Relaxed structures: SrMg8Zn4

One point defect at a time was put into SrMg8Zn4: Mg vacancy (12-fold site); Zn-on-Mg antisite (12-fold site); Mg-on-Zn antisite. The perfect cell has 26 atoms. Its lattice was held, and the atoms relaxed.

SrMg8Zn4 (C2/m), relaxed in r2SCAN+D3(BJ):
{"group": "C2/m", "cell": {"a": 11.2, "b": 9.717, "c": 5.57, "beta": 119.82}, "sites": [["Mg", "4g", 0, 0.3487, 0], ["Mg", "4h", 0, 0.2181, 0.5], ["Mg", "4i", 0.1513, 0.5, 0.6512], ["Mg", "4i", 0.218, 0, 0.7174], ["Sr", "2a", 0, 0, 0], ["Zn", "4e", 0.25, 0.25, 0], ["Zn", "4f", 0.25, 0.25, 0.5]]}

A neutral Mg vacancy (12-fold site) in SrMg8Zn4 (C2/m), 26-atom cell, relaxed in r2SCAN:
25
Lattice="4.9012 4.9012 2.8105 4.9012 -4.9012 2.8105 4.9012 -4.9012 -8.4316" pbc="T T T"
Mg 7.061 -4.901 -5.622
Mg 4.9 -2.747 -5.627
Zn 7.36 -2.425 -4.262
Mg 11.304 -4.901 -2.903
Mg 8.323 -4.901 -2.821
Mg 9.801 -2.154 -2.816
Mg 4.902 -1.487 -2.788
Mg 7.635 0 -2.813
Zn 12.261 -2.477 -1.451
Zn 7.35 -2.424 -1.359
Zn 7.35 2.424 -1.359
Mg 7.078 -4.901 0.003
Mg 9.803 -3.414 0.023
Mg 4.866 -2.8 0.008
Mg 3.428 0 0.004
Sr 9.798 0 0.013
Mg 6.402 0 0.088
Zn 7.328 -2.467 1.457
Zn 7.328 2.467 1.457
Mg 9.767 -2.101 2.819
Mg 4.942 -1.481 2.791
Mg 4.942 1.481 2.791
Zn 7.337 -2.459 4.165
Zn 7.337 2.459 4.165
Sr 9.784 0 5.607

A neutral Mg vacancy (12-fold site) in SrMg8Zn4 (C2/m), 26-atom cell, relaxed in PBEsol:
25
Lattice="4.8778 4.8777 2.8002 4.8778 -4.8777 2.8002 4.8778 -4.8777 -8.4005" pbc="T T T"
Mg 7.028 -4.878 -5.601
Mg 4.875 -2.737 -5.602
Sr 9.751 0 -5.595
Zn 7.325 -2.414 -4.243
Mg 11.275 -4.878 -2.935
Sr 4.883 -4.878 -2.804
Mg 8.283 -4.878 -2.809
Mg 9.752 -2.14 -2.802
Mg 4.878 -1.49 -2.768
Mg 7.595 0 -2.803
Zn 12.203 -2.463 -1.443
Zn 7.308 -2.412 -1.353
Zn 7.308 2.412 -1.353
Mg 7.044 -4.878 0.002
Mg 9.755 -3.388 0.033
Mg 4.819 -2.844 0.007
Mg 3.415 0 0.002
Mg 6.39 0 0.119
Zn 7.288 -2.457 1.445
Zn 7.288 2.457 1.445
Mg 9.697 -2.034 2.807
Mg 4.923 -1.479 2.775
Mg 4.923 1.479 2.775
Zn 7.299 -2.451 4.151
Zn 7.299 2.451 4.151

A neutral Mg vacancy (12-fold site) in SrMg8Zn4 (C2/m), 26-atom cell, relaxed in r2SCAN+D3(BJ):
25
Lattice="4.8586 4.8586 2.785 4.8586 -4.8586 2.785 4.8586 -4.8586 -8.355" pbc="T T T"
Mg 6.999 -4.859 -5.572
Mg 4.857 -2.726 -5.575
Zn 7.294 -2.405 -4.219
Mg 11.21 -4.859 -2.889
Mg 8.252 -4.859 -2.794
Mg 9.716 -2.132 -2.79
Mg 4.858 -1.475 -2.763
Mg 7.568 0 -2.789
Zn 12.153 -2.453 -1.434
Zn 7.283 -2.404 -1.351
Zn 7.283 2.404 -1.351
Mg 7.019 -4.859 0.005
Mg 9.717 -3.384 0.022
Mg 4.821 -2.786 0.008
Mg 3.398 0 0.006
Sr 9.712 0 0.015
Mg 6.348 0 0.093
Zn 7.266 -2.436 1.442
Zn 7.266 2.436 1.442
Mg 9.68 -2.072 2.793
Mg 4.9 -1.466 2.767
Mg 4.9 1.466 2.767
Zn 7.275 -2.432 4.129
Zn 7.275 2.432 4.129
Sr 9.696 0 5.556

A neutral Zn-on-Mg antisite (12-fold site) in SrMg8Zn4 (C2/m), 26-atom cell, relaxed in r2SCAN:
26
Lattice="4.9012 4.9012 2.8105 4.9012 -4.9012 2.8105 4.9012 -4.9012 -8.4316" pbc="T T T"
Mg 7.052 -4.901 -5.622
Mg 4.895 -2.759 -5.623
Zn 7.349 -2.435 -4.235
Mg 11.296 -4.901 -2.906
Mg 8.324 -4.901 -2.814
Mg 9.796 -2.142 -2.813
Mg 4.901 -1.489 -2.8
Mg 7.641 0 -2.814
Zn 12.25 -2.466 -1.424
Zn 7.335 -2.445 -1.398
Zn 7.335 2.445 -1.398
Mg 7.096 -4.901 0.008
Mg 9.803 -3.413 0.01
Mg 4.871 -2.833 0.003
Mg 3.435 0 0.01
Sr 9.782 0 0.025
Mg 6.393 0 0.099
Zn 7.34 -2.415 1.432
Zn 7.34 2.415 1.432
Mg 9.773 -2.068 2.813
Mg 4.945 -1.464 2.796
Zn 7.666 0 2.808
Mg 4.945 1.464 2.796
Zn 7.354 -2.409 4.199
Zn 7.354 2.409 4.199
Sr 9.777 0 5.597

A neutral Zn-on-Mg antisite (12-fold site) in SrMg8Zn4 (C2/m), 26-atom cell, relaxed in PBEsol:
26
Lattice="4.8778 4.8777 2.8002 4.8778 -4.8777 2.8002 4.8778 -4.8777 -8.4005" pbc="T T T"
Mg 7.012 -4.878 -5.603
Mg 4.872 -2.75 -5.603
Zn 7.315 -2.423 -4.22
Mg 11.247 -4.878 -2.895
Mg 8.275 -4.878 -2.805
Mg 9.75 -2.127 -2.803
Mg 4.879 -1.489 -2.788
Mg 7.609 0 -2.803
Zn 12.192 -2.455 -1.42
Zn 7.301 -2.433 -1.391
Zn 7.301 2.433 -1.391
Mg 7.06 -4.878 0.01
Mg 9.757 -3.388 0.012
Mg 4.849 -2.834 0.003
Mg 3.413 0 0.012
Sr 9.734 0 0.025
Mg 6.368 0 0.098
Zn 7.308 -2.399 1.426
Zn 7.308 2.399 1.426
Mg 9.726 -2.044 2.803
Mg 4.919 -1.464 2.784
Zn 7.624 0 2.797
Mg 4.919 1.464 2.784
Zn 7.322 -2.394 4.183
Zn 7.322 2.394 4.183
Sr 9.729 0 5.577

A neutral Zn-on-Mg antisite (12-fold site) in SrMg8Zn4 (C2/m), 26-atom cell, relaxed in r2SCAN+D3(BJ):
26
Lattice="4.8586 4.8586 2.785 4.8586 -4.8586 2.785 4.8586 -4.8586 -8.355" pbc="T T T"
Mg 6.987 -4.859 -5.571
Mg 4.853 -2.741 -5.572
Zn 7.285 -2.415 -4.195
Mg 11.201 -4.859 -2.876
Mg 8.249 -4.859 -2.789
Mg 9.711 -2.118 -2.787
Mg 4.859 -1.478 -2.775
Mg 7.578 0 -2.789
Zn 7.271 -2.423 -1.384
Zn 12.143 -2.444 -1.41
Zn 7.271 2.423 -1.384
Mg 7.032 -4.859 0.008
Mg 9.718 -3.381 0.01
Mg 4.829 -2.816 0.002
Mg 3.403 0 0.01
Sr 9.698 0 0.023
Mg 6.34 0 0.095
Zn 7.276 -2.394 1.417
Zn 7.276 2.394 1.417
Mg 9.687 -2.043 2.787
Mg 4.9 -1.454 2.772
Zn 7.604 0 2.782
Mg 4.9 1.454 2.772
Zn 7.29 -2.39 4.161
Zn 7.29 2.39 4.161
Sr 9.693 0 5.547

A neutral Mg-on-Zn antisite in SrMg8Zn4 (C2/m), 26-atom cell, relaxed in r2SCAN:
26
Lattice="4.9012 4.9012 2.8105 4.9012 -4.9012 2.8105 4.9012 -4.9012 -8.4316" pbc="T T T"
Mg 7.017 -4.953 -5.579
Mg 4.84 -2.769 -5.584
Zn 2.451 -2.451 -4.216
Zn 7.314 -2.481 -4.161
Sr 4.901 -4.901 -2.811
Mg 8.319 -4.907 -2.804
Mg 11.268 -4.848 -2.784
Mg 9.782 -2.147 -2.81
Mg 4.896 -1.478 -2.797
Mg 7.647 -0.01 -2.812
Zn 7.352 -2.451 -1.405
Zn 12.231 -2.456 -1.387
Zn 2.473 -2.445 -1.424
Mg 7.057 -4.891 0.001
Mg 9.807 -3.423 -0.013
Mg 4.922 -2.754 0
Mg 3.436 -0.053 -0.026
Sr 0 0 0
Mg 6.384 0.006 -0.007
Zn 2.451 -2.451 1.405
Zn 7.39 -2.42 1.35
Mg 2.451 2.451 1.405
Mg 9.864 -2.133 2.774
Mg 4.844 -1.47 2.778
Mg 7.687 0.052 2.768
Mg 4.958 1.47 2.843

A neutral Mg-on-Zn antisite in SrMg8Zn4 (C2/m), 26-atom cell, relaxed in PBEsol:
26
Lattice="4.8778 4.8777 2.8002 4.8778 -4.8777 2.8002 4.8778 -4.8777 -8.4005" pbc="T T T"
Mg 6.977 -4.929 -5.557
Mg 4.819 -2.762 -5.562
Zn 2.439 -2.439 -4.2
Zn 7.276 -2.473 -4.14
Sr 4.878 -4.878 -2.8
Mg 8.273 -4.884 -2.792
Mg 11.22 -4.824 -2.771
Mg 9.735 -2.132 -2.8
Mg 4.872 -1.478 -2.786
Mg 7.616 -0.011 -2.802
Zn 2.461 -2.434 -1.42
Zn 7.317 -2.439 -1.4
Zn 12.172 -2.444 -1.38
Mg 7.017 -4.867 0.001
Mg 9.761 -3.4 -0.014
Mg 4.898 -2.746 0
Mg 3.414 -0.054 -0.029
Sr 0 0 0
Mg 6.36 0.007 -0.008
Zn 7.358 -2.405 1.34
Zn 2.439 -2.439 1.4
Mg 2.439 2.439 1.4
Mg 9.815 -2.116 2.762
Mg 4.82 -1.469 2.767
Mg 7.656 0.051 2.757
Mg 4.935 1.469 2.833

A neutral Mg-on-Zn antisite in SrMg8Zn4 (C2/m), 26-atom cell, relaxed in r2SCAN+D3(BJ):
26
Lattice="4.8586 4.8586 2.785 4.8586 -4.8586 2.785 4.8586 -4.8586 -8.355" pbc="T T T"
Mg 6.952 -4.909 -5.528
Mg 4.8 -2.749 -5.533
Zn 2.429 -2.429 -4.177
Zn 7.254 -2.458 -4.126
Sr 4.859 -4.859 -2.785
Mg 8.245 -4.864 -2.778
Mg 11.172 -4.807 -2.758
Mg 9.697 -2.123 -2.784
Mg 4.854 -1.467 -2.772
Mg 7.584 -0.01 -2.786
Zn 2.451 -2.425 -1.411
Zn 7.288 -2.429 -1.392
Zn 12.125 -2.434 -1.374
Mg 6.992 -4.849 0.001
Mg 9.722 -3.391 -0.013
Mg 4.878 -2.735 -0.001
Mg 3.404 -0.052 -0.027
Sr 0 0 0
Mg 6.331 0.006 -0.007
Zn 7.322 -2.401 1.341
Zn 2.429 -2.429 1.392
Mg 2.429 2.429 1.392
Mg 9.776 -2.11 2.748
Mg 7.624 0.05 2.743
Mg 4.803 -1.459 2.753
Mg 4.914 1.459 2.817
